Rb4CoO3 (P-1)

The starting structure is that of Cs4FeO3 (P-1), with Fe replaced by Co, and Cs replaced by Rb.

VASP relaxed the atoms and the lattice in PBE+U, with PBE PAW potentials (O, Co, Rb_sv), a 520 eV cutoff, Gaussian smearing of 0.05 eV, U = 3.32 eV on Co d and 4×4×3 k-points along the computed cell's own vectors. r2SCAN was run once at that geometry, with no U, from the same starting spins. The spins are collinear and spin–orbit coupling is left out, so no moment has an orbital part. An atom's moment is the part within a sphere round it, so the atoms' moments needn't add up to the cell's. In a test, such moments on V to Ni lay typically 0.2 to 0.4 μB from measured ordered moments. In a test, a search of spin orders like the one below ended with antiparallel spins for three in four known antiferromagnets, and with parallel ones for seven in eight ferromagnets.

Computing times, on virtual CPUs of a shared server
Method | k-points | Work | Runs | Total CPU time
PBE+U (VASP) | 4×4×3 | 1 cell of 16 atoms, relaxed | 6 | 3.8 h
r2SCAN (VASP) | 4×4×3 | 1 cell of 16 atoms, fixed geometry | 1 | 1.9 h
A total includes any relaxation, mostly from another method's geometry, and further runs for band edges, spin states, other properties or references, whose cells and meshes can differ.

The PBE+U formation energy is against the pure elements, each relaxed by the same method but with no U on Co. It includes the fitted corrections of Wang et al. (2021) that the Materials Project uses: −0.687 eV for each O and −1.638 eV for each Co. In a test on known compounds, such values lay typically 0.05 eV per atom from measured enthalpies, and over 0.18 in one case of ten. It doesn't show whether the crystal is stable against other compounds.

The crystal is triclinic (P-1). Its 16-atom cell in fractional coordinates:
a, b, c = 6.989, 6.904, 9.505 Å; α, β, γ = 81.76°, 71.37°, 61.8°
O 0.8588 0.966 0.3425
O 0.1412 0.034 0.6575
O 0.5532 0.8274 0.794
O 0.4468 0.1726 0.206
O 0.2639 0.5557 0.8304
O 0.7361 0.4443 0.1696
Co 0.3116 0.7951 0.7646
Co 0.6884 0.2049 0.2354
Rb 0.9811 0.7551 0.6003
Rb 0.0189 0.2449 0.3997
Rb 0.7859 0.7972 0.9966
Rb 0.2141 0.2028 0.0034
Rb 0.734 0.3546 0.8537
Rb 0.266 0.6454 0.1463
Rb 0.5573 0.7932 0.3833
Rb 0.4427 0.2068 0.6167

Spin moments in μB, in the same order of atoms:
PBE+U: 0.10 0.10 0.10 0.10 0.16 0.16 2.54 2.54 0.00 0.00 0.00 0.00 0.00 0.00 0.00 0.00
r2SCAN: 0.14 0.14 0.13 0.13 0.21 0.21 2.48 2.48 0.00 0.00 0.00 0.00 0.00 0.00 0.00 0.00

Net spin moment of the 16-atom cell: PBE+U gives 6.00 μB, r2SCAN gives 6.00 μB
Formation energy: PBE+U gives −1.345 eV/atom
Volume: PBE+U gives 23.94 Å³ per atom

In PBE+U the state given has parallel spins, and a gap at the computed k-points. Its spins started with sizes of 4 μB on Co. The crystal was first relaxed from a start with parallel spins, and one other pattern of signs was then tried at that geometry. The first state is the one given. The other had antiparallel spins that cancel, and lay within 1 meV per atom of Co of it, above or below. So small a difference leaves the true order open. The relaxation kept the symmetry of the atoms and their starting spins. Any distortions of under 0.02 Å were then averaged out.